Relaxed structures: TiPd2O6

In TiPd2O6, a fraction x of the Ti atoms was replaced by Hf. Every composition used one cell of 18 atoms with 2 of these sites, and the atoms and the lattice relaxed.

TiPd2O6 (P-31m), relaxed in PBEsol (VASP):
{"group": "P-31m", "cell": {"a": 5.026, "c": 4.213}, "sites": [["O", "6k", 0, 0.3324, 0.25], ["Pd", "2c", "1/3", "2/3", 0], ["Ti", "1b", 0, 0, 0.5]]}

TiPd2O6 (P-31m), relaxed in SG4 (VASP):
{"group": "P-31m", "cell": {"a": 5.023, "c": 4.222}, "sites": [["O", "6k", 0, 0.3323, 0.2498], ["Pd", "2c", "1/3", "2/3", 0], ["Ti", "1b", 0, 0, 0.5]]}

HfTiPd4O12 (C2/m), relaxed in PBEsol (VASP):
{"group": "C2/m", "cell": {"a": 10.009, "b": 8.762, "c": 5.057, "beta": 120.32}, "sites": [["Hf", "2a", 0, 0, 0], ["O", "4i", 0.125, 0.5, 0.2941], ["O", "4i", 0.1302, 0, 0.7874], ["O", "8j", 0.127, 0.3343, 0.7913], ["O", "8j", 0.1283, 0.1711, 0.3014], ["Pd", "8j", 0.2479, 0.3333, 0.2479], ["Ti", "2d", 0, 0.5, 0.5]]}

HfTiPd4O12 (C2/m), relaxed in r2SCAN (VASP):
{"group": "C2/m", "cell": {"a": 10.083, "b": 8.774, "c": 5.064, "beta": 120.12}, "sites": [["Hf", "2a", 0, 0, 0], ["O", "4i", 0.125, 0.5, 0.2945], ["O", "4i", 0.1301, 0, 0.7879], ["O", "8j", 0.1268, 0.3342, 0.7911], ["O", "8j", 0.1284, 0.1707, 0.301], ["Pd", "8j", 0.248, 0.3333, 0.2481], ["Ti", "2d", 0, 0.5, 0.5]]}

HfTiPd4O12 (C2/m), relaxed in SG4 (VASP):
{"group": "C2/m", "cell": {"a": 10.023, "b": 8.756, "c": 5.054, "beta": 120.25}, "sites": [["Hf", "2a", 0, 0, 0], ["O", "4i", 0.1252, 0.5, 0.2944], ["O", "4i", 0.1303, 0, 0.7875], ["O", "8j", 0.1271, 0.3343, 0.7914], ["O", "8j", 0.1284, 0.1711, 0.3015], ["Pd", "8j", 0.248, 0.3333, 0.2479], ["Ti", "2d", 0, 0.5, 0.5]]}

HfPd2O6 (P-31m), relaxed in PBEsol (VASP):
{"group": "P-31m", "cell": {"a": 5.078, "c": 4.436}, "sites": [["Hf", "1b", 0, 0, 0.5], ["O", "6k", 0, 0.341, 0.7605], ["Pd", "2c", "1/3", "2/3", 0]]}

HfPd2O6 (P-31m), relaxed in r2SCAN (VASP):
{"group": "P-31m", "cell": {"a": 5.085, "c": 4.473}, "sites": [["Hf", "1b", 0, 0, 0.5], ["O", "6k", 0, 0.3405, 0.2398], ["Pd", "2c", "1/3", "2/3", 0]]}

HfPd2O6 (P-31m), relaxed in SG4 (VASP):
{"group": "P-31m", "cell": {"a": 5.075, "c": 4.446}, "sites": [["Hf", "1b", 0, 0, 0.5], ["O", "6k", 0, 0.341, 0.2393], ["Pd", "2c", "1/3", "2/3", 0]]}
